Relaxed structures: CsInF3

One point defect at a time was put into CsInF3: F vacancy; In vacancy (site 1 of 2); He interstitial. The perfect cell has 30 atoms. Its lattice was held, and the atoms relaxed.

A neutral F vacancy in CsInF3 (R-3), 30-atom cell, spin-polarized, relaxed in r2SCAN:
29
Lattice="-3.3282 5.7647 0 6.6565 0 0 0 0 -16.1802" pbc="T T T"
F -0.251 1.822 -15.294
F 1.743 4.99 -15.01
Cs 3.221 1.944 -14.707
F -1.976 5.199 -14.734
In -0.157 3.866 -13.431
Cs 3.073 5.735 -12.204
F 3.27 0.128 -12.049
F 1.75 2.876 -11.981
F 4.645 2.7 -11.697
In 3.075 1.807 -10.629
F 4.689 0.869 -9.403
Cs -0.13 3.784 -9.428
F 3.114 3.626 -9.348
In 3.298 5.759 -8.29
F 1.626 4.816 -6.776
Cs 3.447 1.993 -6.657
F 0.092 2.209 -6.626
F -1.389 4.717 -6.613
In 0.159 3.934 -5.472
F 1.711 3.15 -4.347
F 0.195 5.677 -4.327
Cs 0.167 0.058 -4.159
F -1.24 3.086 -4.155
In 3.466 1.908 -2.651
F 5.258 0.551 -1.509
Cs 0.07 3.828 -1.385
F 1.536 0.72 -1.216
F 3.506 3.88 -0.922
In 3.303 5.746 -0.027

A neutral F vacancy in CsInF3 (R-3), 30-atom cell, spin-polarized, relaxed in PBEsol (doubtful):
29
Lattice="-3.3224 5.7546 0 6.6449 0 0 0 0 -16.0002" pbc="T T T"
F -0.396 1.781 -15.07
F 1.764 4.845 -14.869
Cs 3.155 1.919 -14.527
F -1.973 5.228 -14.534
In -0.244 3.784 -13.221
Cs 2.996 5.681 -12.103
F 1.529 2.693 -11.806
F -0.14 5.752 -11.793
F 4.532 2.685 -11.713
In 3.039 1.788 -10.465
Cs -0.094 3.797 -9.313
F 4.783 0.929 -9.233
F 3.092 3.725 -9.24
In 0.065 0.058 -8.274
F 1.727 4.901 -6.654
Cs 3.498 2.05 -6.576
F 0.259 2.229 -6.596
F -1.334 4.689 -6.634
In 0.216 3.963 -5.432
F 0.115 5.721 -4.309
F -1.2 3.061 -4.159
F 1.758 3.226 -4.242
Cs 0.192 0.086 -4.139
In 3.466 1.923 -2.622
F 5.239 0.475 -1.538
Cs 0.066 3.799 -1.341
F 1.505 0.838 -1.172
F 3.629 3.872 -0.942
In 3.287 5.722 -0.028

A neutral In vacancy (site 1 of 2) in CsInF3 (R-3), 30-atom cell, relaxed in r2SCAN:
{"group": "P-3", "cell": {"a": 6.656, "c": 16.18}, "sites": [["Cs", "2c", 0, 0, 0.2361], ["Cs", "2d", "1/3", "2/3", 0.4249], ["Cs", "2d", "1/3", "2/3", 0.9391], ["F", "6g", 0.0116, 0.499, 0.2577], ["F", "6g", 0.1692, 0.7939, 0.1093], ["F", "6g", 0.1797, 0.3717, 0.5984], ["In", "1b", 0, 0, 0.5], ["In", "2d", "1/3", "2/3", 0.1818], ["In", "2d", "1/3", "2/3", 0.675]]}

A neutral In vacancy (site 1 of 2) in CsInF3 (R-3), 30-atom cell, relaxed in PBEsol:
{"group": "P-3", "cell": {"a": 6.645, "c": 16.0}, "sites": [["Cs", "2c", 0, 0, 0.2325], ["Cs", "2d", "1/3", "2/3", 0.4247], ["Cs", "2d", "1/3", "2/3", 0.9401], ["F", "6g", 0.0109, 0.4951, 0.2581], ["F", "6g", 0.1601, 0.7851, 0.1078], ["F", "6g", 0.1758, 0.3693, 0.5957], ["In", "1b", 0, 0, 0.5], ["In", "2d", "1/3", "2/3", 0.1813], ["In", "2d", "1/3", "2/3", 0.6729]]}

A neutral He interstitial in CsInF3 (R-3), 30-atom cell, relaxed in r2SCAN:
31
Lattice="-3.3282 5.7647 0 6.6565 0 0 0 0 -16.1802" pbc="T T T"
In 3.319 5.709 -16.148
F -1.705 5.033 -15.052
F -0.063 1.689 -15.011
Cs 3.327 1.892 -14.852
F 2.02 4.792 -14.804
In 0.001 3.836 -13.491
F 4.642 2.879 -12.17
Cs 0.003 0.015 -12.127
F 3.394 0.218 -11.971
F 1.708 2.64 -11.935
In 3.337 1.961 -10.832
F 4.952 1.279 -9.708
F 3.294 3.703 -9.693
F 1.994 1.021 -9.506
Cs 0.086 3.951 -9.502
In 0.134 0.152 -8.033
Cs 3.569 2.098 -7.004
F 0.4 2.42 -6.907
F -1.409 4.644 -6.73
F 1.435 5.07 -6.23
He 1.662 0.951 -5.401
In -0.001 3.834 -5.401
F -1.437 2.598 -4.571
F 1.407 3.024 -4.072
F -0.403 5.249 -3.895
Cs 3.082 5.571 -3.796
In 3.189 1.752 -2.767
F 1.329 0.884 -1.301
Cs -0.09 3.718 -1.3
F 5.028 0.625 -1.088
F 3.358 3.966 -1.107
